Relaxed structures: Zn2BiNbN4

In strained Zn2BiNbN4, one Bi atom in 4 was replaced by Sn or Pb. All runs used one cell of 32 atoms, in which the atoms and the lattice normal to the strained plane relaxed.

Zn2BiNbN4 (Pm), under -0.75% of biaxial strain in the (010) plane (on the ordered crystal's own axes), relaxed in PBEsol (VASP):
{"group": "Pm", "cell": {"a": 5.29, "b": 3.196, "c": 6.142, "beta": 91.21}, "sites": [["Bi", "1a", 0.7932, 0, 0.963], ["N", "1a", 0.5404, 0, 0.3626], ["N", "1a", 0.9695, 0, 0.6307], ["N", "1b", 0.0061, 0.5, 0.2256], ["N", "1b", 0.4844, 0.5, 0.8528], ["Nb", "1b", 0.8072, 0.5, 0.4631], ["Zn", "1a", 0.3411, 0, 0.6579], ["Zn", "1b", 0.3635, 0.5, 0.1777]]}

Sn substituting for Bi in Zn2BiNbN4 (Pm), under -0.75% of biaxial strain in the (010) plane (on the ordered crystal's own axes), 1 in 4, relaxed in PBEsol (VASP):
32
Lattice="-6.0305 -5.2883 0 -6.2533 5.2885 0 -0.1114 5.2884 -6.328" pbc="T T T"
N -5.082 5.213 -4.897
N -4.707 0.051 -4.773
Zn -5.08 1.931 -4.759
N -7.018 2.688 -4.814
Nb -3.459 4.273 -4.785
Nb -9.51 4.255 -4.744
Zn -5.181 7.169 -4.749
N -7.186 7.824 -4.736
Bi -6.379 -1.052 -3.182
N -8.456 -0.139 -3.229
Zn -2.143 1.815 -3.204
N -10.111 2.843 -3.179
Zn -8.284 1.815 -3.124
N -3.969 2.843 -3.15
Bi -6.49 4.237 -3.146
N -8.568 5.149 -3.099
Nb -9.398 -1.033 -1.584
Zn -11.222 1.931 -1.569
Zn -5.07 1.881 -1.579
N -7.074 2.536 -1.592
N -4.819 5.339 -1.555
N -6.906 -2.6 -1.515
Nb -3.348 -1.015 -1.543
N -4.971 -0.075 -1.431
Zn -8.119 -3.462 0
N -3.789 -2.473 0
Sn -6.35 -1.078 0
N -8.255 -0.193 0
N -2.296 -0.132 0
Zn -8.233 1.771 0
N -3.951 2.845 0
Bi -6.463 4.192 0

Pb substituting for Bi in Zn2BiNbN4 (Pm), under -0.75% of biaxial strain in the (010) plane (on the ordered crystal's own axes), 1 in 4, relaxed in PBEsol (VASP):
32
Lattice="-6.0305 -5.2883 0 -6.2533 5.2885 0 -0.1114 5.2884 -6.3731" pbc="T T T"
N -4.768 0.026 -4.77
Zn -5.106 1.92 -4.808
N -7.092 2.549 -4.768
Nb -9.533 4.267 -4.785
Nb -3.394 4.26 -4.785
N -4.894 5.31 -4.791
Zn -5.189 7.21 -4.767
N -7.198 7.847 -4.777
Bi -6.353 -1.108 -3.171
N -8.41 -0.168 -3.198
Zn -8.278 1.796 -3.182
Zn -2.136 1.796 -3.191
N -10.114 2.85 -3.178
N -3.972 2.85 -3.195
Bi -6.464 4.181 -3.202
N -8.522 5.12 -3.175
N -6.98 -2.739 -1.605
Nb -9.421 -1.022 -1.588
Nb -3.283 -1.028 -1.588
N -4.783 0.021 -1.582
Zn -11.248 1.921 -1.565
Zn -5.077 1.922 -1.606
N -7.087 2.558 -1.596
N -4.879 5.314 -1.603
Zn -8.114 -3.465 0
N -3.832 -2.444 0
Pb -6.338 -0.998 0
N -2.272 -0.15 0
N -8.453 -0.128 0
Zn -8.274 1.82 0
N -3.965 2.86 0
Bi -6.457 4.201 0
